Relaxed structures: In2Si2O7

In In2Si2O7, one O atom in 28 (4-fold site) was replaced by H, S or As. All runs used one cell of 44 atoms, in which the atoms and the lattice relaxed.

In2Si2O7 (Fd-3m), relaxed in r2SCAN+D3(BJ):
{"group": "Fd-3m", "origin": 2, "cell": {"a": 9.408}, "sites": [["In", "16c", 0, 0, 0], ["O", "8a", 0.125, 0.125, 0.125], ["O", "48f", 0.0711, 0.375, 0.875], ["Si", "16d", 0, 0, 0.5]]}

H substituting for O (4-fold site) in In2Si2O7 (Fd-3m), 1 in 28, relaxed in r2SCAN:
{"group": "P-4m2", "cell": {"a": 6.68, "c": 9.396}, "sites": [["H", "1a", 0, 0, 0], ["In", "4j", 0, 0.2486, 0.8793], ["In", "4k", 0.2488, 0.5, 0.6252], ["O", "1c", 0.5, 0.5, 0.5], ["O", "2e", 0, 0, 0.299], ["O", "2f", 0.5, 0.5, 0.196], ["O", "2g", 0, 0.5, 0.0562], ["O", "2g", 0, 0.5, 0.4472], ["O", "2g", 0, 0.5, 0.7523], ["O", "4h", 0.3044, 0.3044, 0], ["O", "4i", 0.194, 0.194, 0.5], ["O", "8l", 0.196, 0.3054, 0.2509], ["Si", "4j", 0, 0.2505, 0.375], ["Si", "4k", 0.2498, 0.5, 0.1271]]}

H substituting for O (4-fold site) in In2Si2O7 (Fd-3m), 1 in 28, relaxed in PBEsol:
{"group": "P-4m2", "cell": {"a": 6.691, "c": 9.418}, "sites": [["H", "1a", 0, 0, 0], ["In", "4j", 0, 0.2482, 0.8788], ["In", "4k", 0.2487, 0.5, 0.6252], ["O", "1c", 0.5, 0.5, 0.5], ["O", "2e", 0, 0, 0.2985], ["O", "2f", 0.5, 0.5, 0.1956], ["O", "2g", 0, 0.5, 0.0558], ["O", "2g", 0, 0.5, 0.4473], ["O", "2g", 0, 0.5, 0.7523], ["O", "4h", 0.3036, 0.3036, 0], ["O", "4i", 0.1942, 0.1942, 0.5], ["O", "8l", 0.1962, 0.305, 0.2508], ["Si", "4j", 0, 0.2507, 0.375], ["Si", "4k", 0.2496, 0.5, 0.1271]]}

H substituting for O (4-fold site) in In2Si2O7 (Fd-3m), 1 in 28, relaxed in r2SCAN+D3(BJ):
{"group": "P-4m2", "cell": {"a": 6.664, "c": 9.371}, "sites": [["H", "1a", 0, 0, 0], ["In", "4j", 0, 0.2483, 0.8795], ["In", "4k", 0.2487, 0.5, 0.6254], ["O", "1c", 0.5, 0.5, 0.5], ["O", "2e", 0, 0, 0.2989], ["O", "2f", 0.5, 0.5, 0.1964], ["O", "2g", 0, 0.5, 0.0561], ["O", "2g", 0, 0.5, 0.4473], ["O", "2g", 0, 0.5, 0.7525], ["O", "4h", 0.3047, 0.3047, 0], ["O", "4i", 0.1941, 0.1941, 0.5], ["O", "8l", 0.196, 0.3052, 0.2508], ["Si", "4j", 0, 0.2505, 0.3749], ["Si", "4k", 0.25, 0.5, 0.127]]}

As substituting for O (4-fold site) in In2Si2O7 (Fd-3m), 1 in 28, spin-polarized, relaxed in r2SCAN:
44
Lattice="-0.0799 -4.7076 -4.8287 0.0807 -4.7086 4.8297 -9.7055 0.0009 -0.1607" pbc="T T T"
Si -1.219 -5.861 -3.538
O -9.712 -4.684 -3.049
O -7.32 -7.05 -2.538
O -2.467 -5.293 -2.455
O -7.32 -4.235 -2.538
As -2.471 -2.964 -2.453
O -9 -2.322 -2.469
O -0.56 -7.08 -2.373
O -4.927 -4.683 -2.026
Si -3.717 -5.858 -1.376
Si -6.115 -3.483 -1.339
In -8.412 -5.888 -1.236
In -0.666 -3.294 -1.044
In -3.385 -1.205 -0.981
O -2.545 -7.134 -0.698
O -7.223 -2.259 -0.651
O -5.007 -6.488 -0.233
O -7.767 -9.326 -0.136
O -3.057 -4.762 -0.078
O -6.793 -4.618 -0.11
O -4.835 -2.811 -0.12
O -0.02 -7.521 0.037
O -9.646 -4.746 -0.017
O -9.554 -1.783 -0.015
O -1.797 -0.055 -0.005
O -7.336 -6.969 0.403
O -2.311 -2.426 0.617
In -1.47 -5.915 0.901
In -4.182 -7.996 0.95
In -6.145 -1.181 0.991
Si -8.443 -8.192 1.092
Si -6.136 -5.804 1.056
Si -3.631 -3.569 1.107
In -8.554 -3.586 1.305
O -4.889 -4.682 1.686
O -5.558 -7.031 2.22
O -7.24 -5.119 2.291
O -4.295 -2.372 2.289
O -2.387 -4.314 2.373
O -9.592 -4.683 2.898
In -5.929 -3.588 3.278
Si -8.342 -5.804 3.527
Si -1.143 -3.57 3.639
O -4.835 -4.744 4.601

As substituting for O (4-fold site) in In2Si2O7 (Fd-3m), 1 in 28, spin-polarized, relaxed in PBEsol:
44
Lattice="-0.0863 -4.7137 -4.8337 0.0867 -4.7152 4.8352 -9.7045 0.0004 -0.1733" pbc="T T T"
Si -1.217 -5.865 -3.541
O -9.717 -4.688 -3.059
O -7.323 -7.055 -2.55
O -7.322 -4.239 -2.55
O -2.47 -5.298 -2.461
As -2.478 -3.079 -2.453
O -9.014 -2.326 -2.468
O -0.56 -7.086 -2.368
O -4.927 -4.686 -2.039
Si -3.725 -5.862 -1.383
Si -6.111 -3.484 -1.356
In -8.433 -5.889 -1.257
Si -1.223 -8.289 -1.186
In -0.682 -3.274 -0.998
In -3.384 -1.226 -1.031
O -2.562 -7.148 -0.695
O -7.208 -2.25 -0.663
O -5.027 -6.483 -0.259
O -7.754 -9.327 -0.149
O -3.05 -4.773 -0.082
O -6.806 -4.611 -0.116
O -4.827 -2.814 -0.131
O -0.029 -7.531 0.044
O -9.659 -4.758 -0.015
O -9.533 -1.773 -0.008
O -1.805 -0.059 -0.007
O -7.349 -6.966 0.394
O -2.293 -2.434 0.607
In -4.16 -7.979 0.894
In -1.471 -5.945 0.948
Si -6.141 -5.809 1.043
In -6.125 -1.173 0.995
Si -8.446 -8.2 1.089
Si -3.63 -3.574 1.097
In -8.539 -3.598 1.293
O -4.887 -4.688 1.679
O -5.542 -7.043 2.198
O -7.236 -5.127 2.284
O -4.294 -2.372 2.279
O -2.384 -4.32 2.373
O -9.585 -4.689 2.892
In -5.935 -3.598 3.275
Si -8.33 -5.81 3.527
O -4.816 -4.754 4.587

As substituting for O (4-fold site) in In2Si2O7 (Fd-3m), 1 in 28, spin-polarized, relaxed in r2SCAN+D3(BJ):
44
Lattice="-0.0814 -4.6974 -4.8137 0.0813 -4.6978 4.8142 -9.6724 -0.0001 -0.1628" pbc="T T T"
Si -1.214 -5.846 -3.526
O -9.68 -4.675 -3.037
O -7.296 -7.032 -2.532
O -7.296 -4.223 -2.532
O -8.976 -2.318 -2.458
O -0.557 -7.063 -2.361
O -2.46 -5.282 -2.45
As -2.46 -2.986 -2.45
O -4.913 -4.675 -2.026
Si -3.707 -5.846 -1.374
Si -6.094 -3.474 -1.338
In -8.401 -5.872 -1.247
In -0.677 -3.275 -1.016
In -3.378 -1.21 -0.999
O -2.544 -7.122 -0.697
O -7.194 -2.251 -0.648
O -4.997 -6.47 -0.241
O -7.737 -9.3 -0.14
O -3.044 -4.756 -0.079
O -6.774 -4.602 -0.109
O -4.813 -2.808 -0.126
O -0.026 -7.506 0.04
O -9.617 -4.738 -0.015
O -9.513 -1.773 -0.008
O -1.795 -0.059 -0.007
O -7.317 -6.949 0.398
O -2.294 -2.425 0.611
In -4.16 -7.973 0.929
In -1.462 -5.908 0.912
Si -6.118 -5.79 1.049
In -6.112 -1.173 0.997
Si -8.418 -8.172 1.088
Si -3.618 -3.563 1.1
In -8.512 -3.581 1.291
O -4.871 -4.673 1.681
O -5.534 -7.015 2.208
O -7.215 -5.11 2.282
O -4.281 -2.365 2.275
O -2.379 -4.306 2.364
O -9.559 -4.673 2.885
In -5.917 -3.58 3.273
Si -8.312 -5.791 3.516
Si -1.139 -3.563 3.628
O -4.813 -4.737 4.579
